Relaxed structures: Ni6AuCu2Sn3

Biaxial strain was applied to Ni6AuCu2Sn3 in the (100) plane. Positive strain is tensile. Indices refer to the conventional cell of the ordered crystal (Immm). On the tetragonal axes of the simpler crystal in which Cu and Au aren't told apart, (100) is of the type {100}. The atoms and the rest of the lattice relaxed, so that the only stress is the imposed one.

Ni6AuCu2Sn3 (Immm), -2% biaxial strain in the (100) plane, relaxed in PBEsol (VASP):
{"group": "Immm", "cell": {"a": 4.107, "b": 6.443, "c": 11.844}, "sites": [["Au", "2a", 0, 0, 0], ["Cu", "4i", 0, 0, 0.331], ["Ni", "4h", 0, 0.2326, 0.5], ["Ni", "8l", 0, 0.2572, 0.1708], ["Sn", "2d", 0, 0.5, 0], ["Sn", "4j", 0, 0.5, 0.3343]]}

Ni6AuCu2Sn3 (Immm), -1% biaxial strain in the (100) plane, relaxed in PBEsol (VASP):
{"group": "Immm", "cell": {"a": 4.064, "b": 6.509, "c": 11.965}, "sites": [["Au", "2a", 0, 0, 0], ["Cu", "4i", 0, 0, 0.3314], ["Ni", "4h", 0, 0.2338, 0.5], ["Ni", "8l", 0, 0.2571, 0.1705], ["Sn", "2d", 0, 0.5, 0], ["Sn", "4j", 0, 0.5, 0.3334]]}

Ni6AuCu2Sn3 (Immm), +1% biaxial strain in the (100) plane, relaxed in PBEsol (VASP):
{"group": "Immm", "cell": {"a": 3.98, "b": 6.64, "c": 12.206}, "sites": [["Au", "2a", 0, 0, 0], ["Cu", "4i", 0, 0, 0.3322], ["Ni", "4h", 0, 0.236, 0.5], ["Ni", "8l", 0, 0.257, 0.1698], ["Sn", "2d", 0, 0.5, 0], ["Sn", "4j", 0, 0.5, 0.3316]]}

Ni6AuCu2Sn3 (Immm), +2% biaxial strain in the (100) plane, relaxed in PBEsol (VASP):
{"group": "Immm", "cell": {"a": 3.937, "b": 6.706, "c": 12.327}, "sites": [["Au", "2a", 0, 0, 0], ["Cu", "4i", 0, 0, 0.3326], ["Ni", "4h", 0, 0.2369, 0.5], ["Ni", "8l", 0, 0.2569, 0.1695], ["Sn", "2d", 0, 0.5, 0], ["Sn", "4j", 0, 0.5, 0.3307]]}

Ni6AuCu2Sn3 (Immm), +2% biaxial strain in the (100) plane, other dimensions held, relaxed in PBEsol (VASP):
{"group": "Immm", "cell": {"a": 4.022, "b": 6.706, "c": 12.327}, "sites": [["Au", "2a", 0, 0, 0], ["Cu", "4i", 0, 0, 0.3324], ["Ni", "4h", 0, 0.2361, 0.5], ["Ni", "8l", 0, 0.2568, 0.1698], ["Sn", "2d", 0, 0.5, 0], ["Sn", "4j", 0, 0.5, 0.3315]]}
